Tetragonal BaSrMoWO6 from first principles

BaSrMoWO6 was modelled from BaSrMo2O6 (P4/mmm; itself made from SrMoO3 by substitution) by making a 1 + 1 superlattice of Mo and W (001) planes.

Structure relaxed by PBEsol in the program VASP. Relaxed separately: the machine-learned potential PET-OMat-S.

Computing times, on virtual CPUs of a shared server
Method | k-points | One run
PBEsol (VASP) | 8×8×4 | 4.4 min on 1 CPU
r2SCAN (VASP) | 8×8×4 | 4 min on 2 CPUs
PET-OMat-S | n/a | under 1 s on 1 CPU
One run is the wall time to compute the 10-atom cell from scratch, at fixed geometry with those k-points, plus any analysis of its bands, orbitals and charges, which differs between methods.

A machine-learned potential finds that this structure, once disturbed, distorts and gains at least 14 meV per atom. The density of states is a broadened average over interpolated bands, and can be 20% or more from the value at the Fermi level itself.

The crystal is tetragonal, P4mm (No. 99), with a = 3.997 Å, c = 7.995 Å. Its sites are O 2c (0, 1/2, 0.757), 1a (0, 0, 0.997), 2c (0, 1/2, 0.242), 1a (0, 0, 0.504); Sr 1b (1/2, 1/2, 0.008); W 1a (0, 0, 0.753); Mo 1a (0, 0, 0.246); Ba 1b (1/2, 1/2, 0.495).

Property | PBEsol | PET-OMat-S
Formation energy (eV/atom) | −2.514 | n/a
Volume per atom (Å³) | 12.77 | 14.01
Bulk modulus (GPa) | n/a | 153
Density of states within 0.4 eV of E_F (states/eV per atom) | 0.35 | n/a

It has no band gap in PBEsol, and the states at the Fermi level are mainly Mo d and W d.

At 0 K, PET-OMat-S finds it unstable, with imaginary vibration in a supercell of 40 atoms (down to 719i cm⁻¹).